Relaxed structures: MgCd2Zn3O6

In MgCd2Zn3O6, one Cd atom in 6 (site 2 of 2) was replaced by Al, Ga or In. All runs used one cell of 36 atoms, in which the atoms and the lattice relaxed.

Al substituting for Cd (site 2 of 2) in MgCd2Zn3O6 (P3m1), 1 in 6, relaxed in LDA (VASP):
{"group": "P31m", "cell": {"a": 5.703, "c": 15.972}, "sites": [["Al", "1a", 0, 0, 0.1607], ["Cd", "1a", 0, 0, 0.5062], ["Cd", "2b", "1/3", "2/3", 0.1614], ["Cd", "2b", "1/3", "2/3", 0.4942], ["Mg", "3c", 0, 0.3368, 0.6796], ["O", "1a", 0, 0, 0.0476], ["O", "1a", 0, 0, 0.3676], ["O", "1a", 0, 0, 0.7118], ["O", "2b", "1/3", "2/3", 0.0256], ["O", "2b", "1/3", "2/3", 0.3539], ["O", "2b", "1/3", "2/3", 0.7164], ["O", "3c", 0, 0.2844, 0.2037], ["O", "3c", 0, 0.3283, 0.8731], ["O", "3c", 0, 0.3432, 0.5584], ["Zn", "1a", 0, 0, 0.8326], ["Zn", "2b", "1/3", "2/3", 0.8374], ["Zn", "3c", 0, 0.3245, 0.3291], ["Zn", "3c", 0, 0.3299, 0.9941]]}

Ga substituting for Cd (site 2 of 2) in MgCd2Zn3O6 (P3m1), 1 in 6, relaxed in LDA (VASP):
{"group": "P31m", "cell": {"a": 5.704, "c": 16.071}, "sites": [["Cd", "1a", 0, 0, 0.5054], ["Cd", "2b", "1/3", "2/3", 0.1587], ["Cd", "2b", "1/3", "2/3", 0.4963], ["Ga", "1a", 0, 0, 0.1605], ["Mg", "3c", 0, 0.3361, 0.6796], ["O", "1a", 0, 0, 0.0429], ["O", "1a", 0, 0, 0.3679], ["O", "1a", 0, 0, 0.7121], ["O", "2b", "1/3", "2/3", 0.024], ["O", "2b", "1/3", "2/3", 0.3578], ["O", "2b", "1/3", "2/3", 0.7158], ["O", "3c", 0, 0.2952, 0.2067], ["O", "3c", 0, 0.3291, 0.8717], ["O", "3c", 0, 0.341, 0.5592], ["Zn", "1a", 0, 0, 0.8321], ["Zn", "2b", "1/3", "2/3", 0.8361], ["Zn", "3c", 0, 0.3265, 0.3307], ["Zn", "3c", 0, 0.3311, 0.9921]]}

In substituting for Cd (site 2 of 2) in MgCd2Zn3O6 (P3m1), 1 in 6, relaxed in LDA (VASP):
{"group": "P31m", "cell": {"a": 5.713, "c": 16.297}, "sites": [["Cd", "1a", 0, 0, 0.5027], ["Cd", "2b", "1/3", "2/3", 0.1551], ["Cd", "2b", "1/3", "2/3", 0.5013], ["In", "1a", 0, 0, 0.1591], ["Mg", "3c", 0, 0.3339, 0.6795], ["O", "1a", 0, 0, 0.0298], ["O", "1a", 0, 0, 0.3674], ["O", "1a", 0, 0, 0.713], ["O", "2b", "1/3", "2/3", 0.0219], ["O", "2b", "1/3", "2/3", 0.366], ["O", "2b", "1/3", "2/3", 0.7141], ["O", "3c", 0, 0.3229, 0.2137], ["O", "3c", 0, 0.3316, 0.8685], ["O", "3c", 0, 0.3346, 0.5607], ["Zn", "1a", 0, 0, 0.8315], ["Zn", "2b", "1/3", "2/3", 0.8328], ["Zn", "3c", 0, 0.3329, 0.3346], ["Zn", "3c", 0, 0.3344, 0.9873]]}
